Relaxed structures: ZrC

In ZrC, one C atom in 16 was replaced by N, O or P. All runs used one cell of 32 atoms, in which the atoms and the lattice relaxed.

N substituting for C in ZrC (Fm-3m), 1 in 16, relaxed in PBE (Quantum ESPRESSO):
{"group": "Im-3m", "cell": {"a": 9.406}, "sites": [["C", "6b", 0, 0, 0.5], ["C", "24h", 0, 0.2494, 0.2494], ["N", "2a", 0, 0, 0], ["Zr", "8c", 0.25, 0.25, 0.25], ["Zr", "12d", 0, 0.25, 0.5], ["Zr", "12e", 0, 0, 0.2502]]}

O substituting for C in ZrC (Fm-3m), 1 in 16, relaxed in PBE (Quantum ESPRESSO):
{"group": "Im-3m", "cell": {"a": 9.409}, "sites": [["C", "6b", 0, 0, 0.5], ["C", "24h", 0, 0.2489, 0.2489], ["O", "2a", 0, 0, 0], ["Zr", "8c", 0.25, 0.25, 0.25], ["Zr", "12d", 0, 0.25, 0.5], ["Zr", "12e", 0, 0, 0.2546]]}

P substituting for C in ZrC (Fm-3m), 1 in 16, relaxed in PBE (Quantum ESPRESSO):
{"group": "Im-3m", "cell": {"a": 9.498}, "sites": [["C", "6b", 0, 0, 0.5], ["C", "24h", 0, 0.2509, 0.2509], ["P", "2a", 0, 0, 0], ["Zr", "8c", 0.25, 0.25, 0.25], ["Zr", "12d", 0, 0.25, 0.5], ["Zr", "12e", 0, 0, 0.2619]]}
